Tetragonal Na2TiCrO6 from first principles

Na2TiCrO6 was modelled from Na2TiMoO6 (P4/mmm; itself made from KTaO3 by substitution) by replacing Mo by Cr.

Method
We optimised the atoms and lattice with plane-wave r2SCAN in VASP, keeping the symmetry. For comparison we relaxed it with the machine-learned potential PET-MAD-S 1.6.

Computing times, on virtual CPUs of a shared Intel Xeon server
Method | k-points | One run
r2SCAN (VASP) | 9×9×5 | not given
r2SCAN (GPAW) | 9×9×5 | 3.9 min on 8 CPUs
LAK (VASP) | 9×9×5 | not given
PET-MAD-S 1.6 | n/a | under 1 s on 1 CPU
One run is the wall time to compute the 10-atom cell from scratch, at fixed geometry with those k-points, plus any analysis of its bands, orbitals and charges, which differs between methods.

A machine-learned potential finds that this structure, once disturbed, distorts and gains at least 160 meV per atom. The properties listed below are for a state with no moment on Cr. The density of states is a broadened average over interpolated bands, and can be 20% or more from the value at the Fermi level itself.

Structure
Tetragonal, P4/mmm (No. 123), with a = 3.767 Å, c = 7.506 Å
O 2f (0, 1/2, 0), 2g (0, 0, 0.234), 2e (0, 1/2, 1/2)
Na 2h (1/2, 1/2, 0.249)
Ti 1b (0, 0, 1/2)
Cr 1a (0, 0, 0)

Properties
Formation energy (eV/atom): r2SCAN gives −2.167
Volume per atom (Å³): r2SCAN gives 10.65, PET-MAD-S 1.6 gives 10.62
Bulk modulus (GPa): PET-MAD-S 1.6 gives 178
Density of states at E_F (states/eV per atom): r2SCAN gives 0.24

It has no band gap in r2SCAN, and the states at the Fermi level are mainly O p.

Stability
At 0 K, PET-MAD-S 1.6 finds it unstable, with imaginary vibration at the zone centre (down to 460i cm⁻¹).